Relaxed structures: RuN2

In RuN2, one Ru atom in 8 was replaced by Li, V or Zn. All runs used one cell of 24 atoms, in which the atoms and the lattice relaxed.

Li substituting for Ru in RuN2 (Pnnm), 1 in 8, relaxed in PBEsol:
{"group": "C2/m", "cell": {"a": 8.025, "b": 10.963, "c": 6.275, "beta": 129.2}, "sites": [["Li", "2a", 0, 0, 0], ["N", "4i", 0.1409, 0.5, 0.407], ["N", "4i", 0.152, 0, 0.4338], ["N", "8j", 0.143, 0.251, 0.4077], ["N", "8j", 0.2359, 0.1377, 0.0937], ["N", "8j", 0.2412, 0.3803, 0.0914], ["Ru", "2b", 0, 0.5, 0], ["Ru", "4g", 0, 0.2488, 0], ["Ru", "4h", 0, 0.1212, 0.5], ["Ru", "4h", 0, 0.3757, 0.5]]}

Li substituting for Ru in RuN2 (Pnnm), 1 in 8, relaxed in r2SCAN:
{"group": "C2/m", "cell": {"a": 8.028, "b": 11.131, "c": 6.296, "beta": 128.9}, "sites": [["Li", "2a", 0, 0, 0], ["N", "4i", 0.1421, 0.5, 0.4086], ["N", "4i", 0.1532, 0, 0.4349], ["N", "8j", 0.1444, 0.2509, 0.4094], ["N", "8j", 0.2353, 0.1376, 0.0915], ["N", "8j", 0.2418, 0.3815, 0.0907], ["Ru", "2b", 0, 0.5, 0], ["Ru", "4g", 0, 0.2473, 0], ["Ru", "4h", 0, 0.1209, 0.5], ["Ru", "4h", 0, 0.3754, 0.5]]}

V substituting for Ru in RuN2 (Pnnm), 1 in 8, spin-polarized, relaxed in PBEsol:
{"group": "C2/m", "cell": {"a": 8.097, "b": 10.736, "c": 6.283, "beta": 129.42}, "sites": [["N", "4i", 0.2329, 0.5, 0.5897], ["N", "4i", 0.2366, 0, 0.5962], ["N", "8j", 0.1413, 0.1242, 0.9112], ["N", "8j", 0.1444, 0.3753, 0.9094], ["N", "8j", 0.2347, 0.2499, 0.5926], ["Ru", "2b", 0, 0.5, 0], ["Ru", "4g", 0, 0.2517, 0], ["Ru", "4h", 0, 0.1225, 0.5], ["Ru", "4h", 0, 0.3748, 0.5], ["V", "2a", 0, 0, 0]]}

V substituting for Ru in RuN2 (Pnnm), 1 in 8, spin-polarized, relaxed in r2SCAN (doubtful):
{"group": "C2/m", "cell": {"a": 8.095, "b": 10.92, "c": 6.324, "beta": 129.41}, "sites": [["N", "4i", 0.2324, 0.5, 0.5878], ["N", "4i", 0.2357, 0, 0.5943], ["N", "8j", 0.1411, 0.1249, 0.9111], ["N", "8j", 0.1463, 0.3757, 0.9107], ["N", "8j", 0.2345, 0.2495, 0.5909], ["Ru", "2b", 0, 0.5, 0], ["Ru", "4g", 0, 0.2535, 0], ["Ru", "4h", 0, 0.1222, 0.5], ["Ru", "4h", 0, 0.3753, 0.5], ["V", "2a", 0, 0, 0]]}

Zn substituting for Ru in RuN2 (Pnnm), 1 in 8, relaxed in PBEsol:
{"group": "C2/m", "cell": {"a": 8.075, "b": 10.888, "c": 6.303, "beta": 129.7}, "sites": [["N", "4i", 0.1429, 0.5, 0.4097], ["N", "4i", 0.1437, 0, 0.4158], ["N", "8j", 0.1427, 0.251, 0.4075], ["N", "8j", 0.236, 0.1348, 0.0936], ["N", "8j", 0.2396, 0.3786, 0.0926], ["Ru", "2b", 0, 0.5, 0], ["Ru", "4g", 0, 0.2524, 0], ["Ru", "4h", 0, 0.1225, 0.5], ["Ru", "4h", 0, 0.3768, 0.5], ["Zn", "2a", 0, 0, 0]]}

Zn substituting for Ru in RuN2 (Pnnm), 1 in 8, relaxed in r2SCAN:
{"group": "C2/m", "cell": {"a": 8.085, "b": 11.042, "c": 6.325, "beta": 129.48}, "sites": [["N", "4i", 0.1441, 0.5, 0.4114], ["N", "4i", 0.1444, 0, 0.4158], ["N", "8j", 0.1441, 0.2505, 0.4093], ["N", "8j", 0.236, 0.135, 0.0918], ["N", "8j", 0.2396, 0.3795, 0.0918], ["Ru", "2b", 0, 0.5, 0], ["Ru", "4g", 0, 0.2503, 0], ["Ru", "4h", 0, 0.1222, 0.5], ["Ru", "4h", 0, 0.3769, 0.5], ["Zn", "2a", 0, 0, 0]]}
